TaNb3Mo4 (Pmmm)

TaNb3Mo4 was derived from TaV3Mo4 (Pmmm) by replacing V by Nb.

The geometry is from r2SCAN (500 eV cutoff) under symmetry constraints. Values from the hybrid HSE06 and PBEsol follow a separate relaxation.

Computing times, on virtual CPUs of a shared AMD EPYC server
Method | k-points | One run
r2SCAN | 13×9×5 | 1.7 min on 1 CPU
PBEsol | 13×9×5 | 52 s on 1 CPU
r2SCAN+SOC | 13×9×5 | 2.1 min on 2 CPUs
HISS | 11×7×4 | 90 s on 6 CPUs
HSE06 | 11×7×4 | 72 s on 6 CPUs
One run is the wall time to compute the 8-atom cell from scratch, at fixed geometry with those k-points, plus any analysis of its bands, orbitals and charges, which differs between methods.

In a related crystal, the density of states at E_F still moved on a denser k-mesh. The resistivity is only the part that phonons cause in a perfect, ordered crystal, by the Boltzmann equation with harmonic phonons and no thermal expansion. In tests, half of 74 compounds measured 1.1 to 2 times r2SCAN's value, or 1.2 to 2.1 times PBEsol's, in part from their defects. A quarter measured more, carbides often several times as much, and a few about a third less than was computed. Spin-orbit coupling is left out, and can matter with Ta: in tests with Ta, W, Re, Ir and Pt, leaving it out put the resistivity 4 to 36% low. The mean over directions is the inverse of the mean conductivity, and is near a polycrystal's value. HSE06 tends to make a metal's bands too wide and its moments too large, so a GGA is often nearer to measurement. The density of states is a broadened average over interpolated bands, and can be 20% or more from the value at the Fermi level itself.

Orthorhombic, Pmmm (No. 47), with a = 3.220 Å, b = 4.547 Å, c = 9.106 Å
Nb 1c (0, 0, 1/2), 2r (0, 1/2, 0.249)
Mo 1f (1/2, 1/2, 0), 1h (1/2, 1/2, 1/2), 2s (1/2, 0, 0.250)
Ta 1a (0, 0, 0)

At 0 K, r2SCAN finds no imaginary vibration in a supercell of 192 atoms.

Property | r2SCAN | HSE06 | PBEsol
Formation energy (eV/atom) | −0.149 | −0.157 | −0.143
Volume per atom (Å³) | 16.66 | 16.45 | 16.30
Resistivity from phonons at 300 K (mean over directions), in μΩ cm | 4.89 | n/a | 4.44
Bulk modulus (GPa) | n/a | n/a | 237
Density of states at E_F (states/eV per atom) | 0.60 | 0.51 | 0.60

It has no band gap in r2SCAN, and the states at the Fermi level are mainly Mo d and Nb d. It has none in HISS or HSE06 either.